Relaxed structures: SnTe

In strained SnTe, one Sn atom in 16 was replaced by Al or Pb. All runs used one cell of 32 atoms, in which the atoms and the lattice normal to the strained plane relaxed.

SnTe (Immm), under -2% of biaxial strain in the (110) plane, relaxed in PBEsol (VASP):
{"group": "Immm", "cell": {"a": 4.349, "b": 4.514, "c": 6.15}, "sites": [["Sn", "2a", 0, 0, 0], ["Te", "2c", 0, 0, 0.5]]}

Al substituting for Sn in SnTe (Immm), under -2% of biaxial strain in the (110) plane, 1 in 16, relaxed in PBEsol (VASP):
{"group": "Fmmm", "cell": {"a": 12.3, "b": 17.395, "c": 17.914}, "sites": [["Al", "4a", 0, 0, 0], ["Sn", "4b", 0, 0, 0.5], ["Sn", "8c", 0, 0.25, 0.25], ["Sn", "8h", 0, 0.2495, 0], ["Sn", "8i", 0, 0, 0.2488], ["Sn", "32p", 0.2492, 0.1247, 0.1246], ["Te", "8d", 0.25, 0, 0.25], ["Te", "8e", 0.25, 0.25, 0], ["Te", "8f", 0.25, 0.25, 0.25], ["Te", "8g", 0.2393, 0, 0], ["Te", "16m", 0, 0.1199, 0.1197], ["Te", "16m", 0, 0.1249, 0.375]]}

Pb substituting for Sn in SnTe (Immm), under -2% of biaxial strain in the (110) plane, 1 in 16, relaxed in PBEsol (VASP):
{"group": "Fmmm", "cell": {"a": 12.3, "b": 17.395, "c": 18.105}, "sites": [["Pb", "4a", 0, 0, 0], ["Sn", "4b", 0, 0, 0.5], ["Sn", "8c", 0, 0.25, 0.25], ["Sn", "8h", 0, 0.2499, 0.5], ["Sn", "8i", 0, 0, 0.2502], ["Sn", "32p", 0.2499, 0.1251, 0.3749], ["Te", "8d", 0.25, 0, 0.25], ["Te", "8e", 0.25, 0.25, 0], ["Te", "8f", 0.25, 0.25, 0.25], ["Te", "8g", 0.2472, 0, 0.5], ["Te", "16m", 0, 0.1251, 0.3751], ["Te", "16m", 0, 0.1264, 0.1266]]}
